Relaxed structures: CsMnBiCl6

In CsMnBiCl6, every Cs atom was replaced by K or Rb. Each began in the structure of CsMnBiCl6, and the atoms and the lattice relaxed within its symmetry.

CsMnBiCl6 (P312), spin-polarized, relaxed in LDA (GPAW):
{"group": "P312", "cell": {"a": 6.73, "c": 7.223}, "sites": [["Bi", "1f", "2/3", "1/3", 0.5], ["Cl", "6l", 0.3088, 0.0316, 0.2957], ["Cs", "1c", "1/3", "2/3", 0], ["Mn", "1b", 0, 0, 0.5]]}

KMnBiCl6 (P312), spin-polarized, relaxed in r2SCAN (VASP):
{"group": "P312", "cell": {"a": 6.846, "c": 6.739}, "sites": [["Bi", "1f", "2/3", "1/3", 0.5], ["Cl", "6l", 0.3133, 0.0248, 0.2793], ["K", "1c", "1/3", "2/3", 0], ["Mn", "1b", 0, 0, 0.5]]}

RbMnBiCl6 (P312), spin-polarized, relaxed in LDA (GPAW):
{"group": "P312", "cell": {"a": 6.762, "c": 6.539}, "sites": [["Bi", "1f", "2/3", "1/3", 0.5], ["Cl", "6l", 0.3089, 0.0349, 0.2744], ["Mn", "1b", 0, 0, 0.5], ["Rb", "1c", "1/3", "2/3", 0]]}

RbMnBiCl6 (P312), spin-polarized, relaxed in r2SCAN (VASP):
{"group": "P312", "cell": {"a": 6.865, "c": 7.173}, "sites": [["Bi", "1f", "2/3", "1/3", 0.5], ["Cl", "6l", 0.3135, 0.0283, 0.2917], ["Mn", "1b", 0, 0, 0.5], ["Rb", "1c", "1/3", "2/3", 0]]}

RbMnBiCl6 (P312), held on the lattice of CsMnBiCl6, spin-polarized, relaxed in PBEsol (VASP):
{"group": "P312", "cell": {"a": 6.826, "c": 7.563}, "sites": [["Bi", "1f", "2/3", "1/3", 0.5], ["Cl", "6l", 0.3111, 0.0254, 0.3045], ["Mn", "1b", 0, 0, 0.5], ["Rb", "1c", "1/3", "2/3", 0]]}

RbMnBiCl6 (P312), held on the lattice of CsMnBiCl6, spin-polarized, relaxed in r2SCAN (VASP):
{"group": "P312", "cell": {"a": 6.873, "c": 7.729}, "sites": [["Bi", "1f", "2/3", "1/3", 0.5], ["Cl", "6l", 0.314, 0.024, 0.3068], ["Mn", "1b", 0, 0, 0.5], ["Rb", "1c", "1/3", "2/3", 0]]}
